Trigonal BaSrLi2P2 from first principles

BaSrLi2P2 was derived from BaSrAg2P2 (P-3m1) by replacing Ag by Li.

VASP relaxed the cell in r2SCAN, with PBE PAW potentials (Li_sv, P, Sr_sv, Ba_sv_GW), a 520 eV cutoff, Gaussian smearing of 0.1 eV. That geometry also served for the hybrid HSE06 (VASP) and RPA@r2SCAN (VASP). A copy was also relaxed with PBEsol (VASP).

Computing times, on virtual CPUs of a shared AMD EPYC server
Method | k-points | One run
r2SCAN (VASP) | 10×10×5 | not given
r2SCAN (GPAW) | 10×10×5 | 2.1 min on 4 CPUs
PBEsol (VASP) | 10×10×5 | not given
MS-PBEl (VASP) | 10×10×5 | not given
HSE06 (VASP) | 10×10×6 | not given
RPA@r2SCAN (VASP) | n/a | not given
One run is the wall time to compute the 6-atom cell from scratch, at fixed geometry with those k-points, plus any analysis of its bands, orbitals and charges, which differs between methods. HSE06 (VASP) takes its exact exchange from every second k-point along each axis. The RPA's time for a cell covers about twenty starts of its program, on the primitive cell and several k-meshes, which count as one run.

The formation energy's elemental references include orthorhombic P. The RPA's numerical error is about 5 meV per atom in a crystal with a clear gap and 15 in one without, or at times three times that, so it doesn't resolve smaller differences.

{"space_group": "P-3m1 (No. 164)", "abc_angstrom": [4.439, 4.439, 8.367], "angles": [90, 90, 120], "sites": [["P", "2d", 0.6667, 0.3333, 0.2644], ["Sr", "1b", 0, 0, 0.5], ["Li", "2d", 0.3333, 0.6667, 0.2728], ["Ba", "1a", 0, 0, 0]]}

Property | r2SCAN | HSE06 | PBEsol | RPA@r2SCAN
Band gap (eV) | 1.37 | 1.71 | 0.87 | n/a
Formation energy (eV/atom) | −1.134 | n/a | −0.976 | −1.126
Volume per atom (Å³) | 23.79 | n/a | 23.05 | n/a
Harmonic-mean electron mass (m_e) | 0.515 | n/a | 0.449 | n/a
Harmonic-mean hole mass (m_e) | 0.35 | n/a | 0.24 | n/a

In r2SCAN the gap is indirect; the valence edge is mainly P p.

At 0 K, local-orbital LDA in the program SIESTA finds no imaginary vibration at the zone centre.